Computed properties of Sn5S8Se2 (P-3m1)

Sn5S8Se2 was modelled from Sn5S8Se2 (P3m1; itself made from SnS2 by substitution) by rearranging the S and Se atoms into a pattern of space group P-3m1.

Method
We optimised the atoms and lattice with plane-wave PBE+D3(BJ) in GPAW, keeping the symmetry. We then ran the hybrid HSE06@PBE (GPAW) on the result.

Computing times, on virtual CPUs of a shared server
Method | k-points | One run
PBE+D3(BJ) (GPAW) | 8×8×1 | 7.8 min on 2 CPUs
HSE06@PBE (GPAW) | 5×5×1 | 4.9 min on 6 CPUs
One run is the wall time to compute the 15-atom cell from scratch, at fixed geometry with those k-points, plus any analysis of its bands, orbitals and charges, which differs between methods.

The HSE06@PBE k-mesh misses a band edge, which was reached by a step of 0.08 eV along the PBE+D3(BJ) bands. The formation energy's elemental references include the S8 molecule.

Properties
Property | Method and value
Band gap (eV) | PBE+D3(BJ) gives 0.80, HSE06@PBE gives 1.46
Formation energy (eV/atom) | PBE+D3(BJ) gives −0.512
Volume per atom (Å³) | PBE+D3(BJ) gives 23.02

In PBE+D3(BJ) the gap is indirect; the valence edge is mainly Se p; the conduction edge is mainly Sn s and S p. mBJ in the program VASP has no result, as it failed a test of convergence.

Stability
At 0 K, the machine-learned potential MACE-MPA-0+D3(BJ) finds no imaginary vibration in a supercell of 60 atoms.

Structure
The crystal is trigonal (P-3m1). Its primitive cell in POSCAR format:
Sn5S8Se2
1.0
3.698 0 0
-1.849 3.2026 0
0 0 29.1515
S Se Sn
8 2 5
Direct
0.6667 0.3333 0.0576
0 0 0.1534
0.6667 0.3333 0.2539
0 0 0.3502
0.6667 0.3333 0.4507
0.6667 0.3333 0.8524
0 0 0.5465
0 0 0.7517
0.6667 0.3333 0.6528
0 0 0.9513
0.3333 0.6667 0.0071
0.3333 0.6667 0.2037
0.3333 0.6667 0.4004
0.3333 0.6667 0.597
0.3333 0.6667 0.802